Relaxed structures: YZr2Ga9

One point defect at a time was put into YZr2Ga9: Ga vacancy (site 3 of 4); Zr vacancy; C interstitial. The perfect cell has 24 atoms. Its lattice was held, and the atoms relaxed.

YZr2Ga9 (P4/mmm), relaxed in LDA (our DFT code):
{"group": "P4/mmm", "cell": {"a": 4.071, "c": 12.168}, "sites": [["Ga", "1c", 0.5, 0.5, 0], ["Ga", "2e", 0, 0.5, 0.5], ["Ga", "2h", 0.5, 0.5, 0.3345], ["Ga", "4i", 0, 0.5, 0.1719], ["Y", "1a", 0, 0, 0], ["Zr", "2g", 0, 0, 0.3377]]}

A neutral Ga vacancy (site 3 of 4) in YZr2Ga9 (P4/mmm), 24-atom cell, relaxed in r2SCAN (our DFT code):
{"group": "I4mm", "cell": {"a": 5.861, "c": 24.758}, "sites": [["Ga", "2a", 0, 0, 0.1677], ["Ga", "2a", 0, 0, 0.5034], ["Ga", "2a", 0, 0, 0.6715], ["Ga", "2a", 0, 0, 0.8337], ["Ga", "2a", 0, 0, 0.9894], ["Ga", "8c", 0.2396, 0.2396, 0.4106], ["Ga", "8c", 0.2424, 0.2424, 0.253], ["Ga", "8c", 0.2491, 0.2491, 0.0867], ["Y", "4b", 0, 0.5, 0], ["Zr", "4b", 0, 0.5, 0.1692], ["Zr", "4b", 0, 0.5, 0.331]]}

A neutral Ga vacancy (site 3 of 4) in YZr2Ga9 (P4/mmm), 24-atom cell, relaxed in PBEsol (GPAW):
{"group": "I4mm", "cell": {"a": 5.822, "c": 24.603}, "sites": [["Ga", "2a", 0, 0, 0.1674], ["Ga", "2a", 0, 0, 0.5018], ["Ga", "2a", 0, 0, 0.6716], ["Ga", "2a", 0, 0, 0.8332], ["Ga", "2a", 0, 0, 0.9925], ["Ga", "8c", 0.2408, 0.2408, 0.4108], ["Ga", "8c", 0.2423, 0.2423, 0.2532], ["Ga", "8c", 0.2496, 0.2496, 0.0862], ["Y", "4b", 0, 0.5, 0.4998], ["Zr", "4b", 0, 0.5, 0.1691], ["Zr", "4b", 0, 0.5, 0.3312]]}

A neutral Ga vacancy (site 3 of 4) in YZr2Ga9 (P4/mmm), 24-atom cell, relaxed in LDA (our DFT code):
{"group": "I4mm", "cell": {"a": 5.757, "c": 24.337}, "sites": [["Ga", "2a", 0, 0, 0.1674], ["Ga", "2a", 0, 0, 0.5027], ["Ga", "2a", 0, 0, 0.6716], ["Ga", "2a", 0, 0, 0.8336], ["Ga", "2a", 0, 0, 0.9907], ["Ga", "8c", 0.2397, 0.2397, 0.4108], ["Ga", "8c", 0.242, 0.242, 0.2531], ["Ga", "8c", 0.2493, 0.2493, 0.0863], ["Y", "4b", 0, 0.5, 0.4999], ["Zr", "4b", 0, 0.5, 0.1692], ["Zr", "4b", 0, 0.5, 0.3312]]}

A neutral Zr vacancy in YZr2Ga9 (P4/mmm), 24-atom cell, relaxed in r2SCAN (our DFT code):
{"group": "I4mm", "cell": {"a": 5.861, "c": 24.758}, "sites": [["Ga", "4b", 0, 0.5, 0.1688], ["Ga", "4b", 0, 0.5, 0.3325], ["Ga", "4b", 0, 0.5, 0.4997], ["Ga", "8c", 0.2406, 0.2406, 0.908], ["Ga", "8c", 0.2409, 0.2409, 0.7549], ["Ga", "8c", 0.2497, 0.2497, 0.0869], ["Y", "2a", 0, 0, 0.5001], ["Y", "2a", 0, 0, 0.9981], ["Zr", "2a", 0, 0, 0.1691], ["Zr", "2a", 0, 0, 0.3295], ["Zr", "2a", 0, 0, 0.6712]]}

A neutral Zr vacancy in YZr2Ga9 (P4/mmm), 24-atom cell, relaxed in PBEsol (GPAW):
{"group": "I4mm", "cell": {"a": 5.822, "c": 24.603}, "sites": [["Ga", "4b", 0, 0.5, 0.169], ["Ga", "4b", 0, 0.5, 0.3325], ["Ga", "4b", 0, 0.5, 0.4988], ["Ga", "8c", 0.2423, 0.2423, 0.7543], ["Ga", "8c", 0.2425, 0.2425, 0.9093], ["Ga", "8c", 0.2496, 0.2496, 0.0865], ["Y", "2a", 0, 0, 0.5007], ["Y", "2a", 0, 0, 0.9984], ["Zr", "2a", 0, 0, 0.1687], ["Zr", "2a", 0, 0, 0.3298], ["Zr", "2a", 0, 0, 0.6706]]}

A neutral Zr vacancy in YZr2Ga9 (P4/mmm), 24-atom cell, relaxed in LDA (our DFT code):
{"group": "I4mm", "cell": {"a": 5.757, "c": 24.337}, "sites": [["Ga", "4b", 0, 0.5, 0.1689], ["Ga", "4b", 0, 0.5, 0.3325], ["Ga", "4b", 0, 0.5, 0.4991], ["Ga", "8c", 0.2413, 0.2413, 0.7546], ["Ga", "8c", 0.2414, 0.2414, 0.9088], ["Ga", "8c", 0.2495, 0.2495, 0.0865], ["Y", "2a", 0, 0, 0.5003], ["Y", "2a", 0, 0, 0.9983], ["Zr", "2a", 0, 0, 0.169], ["Zr", "2a", 0, 0, 0.3299], ["Zr", "2a", 0, 0, 0.6706]]}

A neutral C interstitial in YZr2Ga9 (P4/mmm), 24-atom cell, relaxed in r2SCAN (our DFT code):
25
Lattice="4.1445 4.1445 0 4.1445 -4.1445 0 0 4.1445 -12.3789" pbc="T T T"
Ga 2.155 2.097 -12.36
Y 0.068 4.144 -12.355
Y 4.242 4.144 -12.355
Ga 2.155 6.192 -12.36
Ga 6.3 4.144 -10.252
Ga 4.227 2.072 -10.245
Ga 2.155 4.144 -10.238
Ga 4.227 6.217 -10.245
Zr 4.234 0 -8.219
Ga 2.155 2.053 -8.245
Ga 6.3 2.091 -8.245
Zr 4.221 4.144 -8.219
Ga 2.155 0 -6.283
Ga 2.155 4.144 -6.274
Ga 0.083 2.072 -6.217
Ga 4.227 2.072 -6.217
Zr 4.074 0 -4.183
C 6.3 0 -4.216
Zr 4.38 4.144 -4.183
Ga 2.155 2.073 -4.117
Ga 6.3 2.071 -4.117
Ga 4.227 -2.072 -2.109
Ga 6.3 0 -2.087
Ga 4.227 2.072 -2.109
Ga 2.155 0 -2.033

A neutral C interstitial in YZr2Ga9 (P4/mmm), 24-atom cell, relaxed in PBEsol (GPAW):
25
Lattice="4.1165 4.1165 0 4.1165 -4.1165 0 0 4.1165 -12.3013" pbc="T T T"
Ga 2.141 2.079 -12.278
Y 0.073 4.117 -12.276
Y 4.208 4.117 -12.276
Ga 2.141 6.154 -12.278
Ga 4.199 2.058 -10.191
Ga 2.141 4.117 -10.184
Ga 6.257 4.117 -10.199
Ga 4.199 6.175 -10.191
Zr 4.203 0 -8.176
Ga 2.141 2.039 -8.2
Ga 6.257 2.078 -8.2
Zr 4.195 4.117 -8.176
Ga 2.141 4.117 -6.258
Ga 2.141 0 -6.238
Ga 0.082 2.058 -6.176
Ga 4.199 2.058 -6.176
C 6.257 0 -4.172
Zr 4.063 0 -4.149
Ga 2.141 2.027 -4.102
Ga 6.257 2.09 -4.102
Zr 4.335 4.117 -4.149
Ga 4.199 -2.058 -2.086
Ga 4.199 2.058 -2.086
Ga 2.141 0 -2.019
Ga 6.257 0 -2.036

A neutral C interstitial in YZr2Ga9 (P4/mmm), 24-atom cell, relaxed in LDA (our DFT code):
25
Lattice="4.0711 4.0711 0 4.0711 -4.0711 0 0 4.0711 -12.1683" pbc="T T T"
Ga 2.117 2.059 -12.148
Y 0.068 4.071 -12.144
Y 4.166 4.071 -12.144
Ga 2.117 6.083 -12.148
Ga 4.153 2.036 -10.08
Ga 2.117 4.071 -10.073
Ga 6.188 4.071 -10.086
Ga 4.153 6.107 -10.08
Zr 4.161 0 -8.086
Ga 2.117 2.017 -8.11
Ga 6.188 2.054 -8.11
Zr 4.145 4.071 -8.086
Ga 2.117 0 -6.182
Ga 2.117 4.071 -6.169
Ga 0.081 2.036 -6.109
Ga 4.153 2.036 -6.109
Zr 3.992 0 -4.105
C 6.188 0 -4.132
Ga 2.117 2.037 -4.053
Ga 6.188 2.034 -4.053
Zr 4.313 4.071 -4.105
Ga 4.153 -2.036 -2.066
Ga 4.153 2.036 -2.066
Ga 2.117 0 -1.987
Ga 6.188 0 -2.036
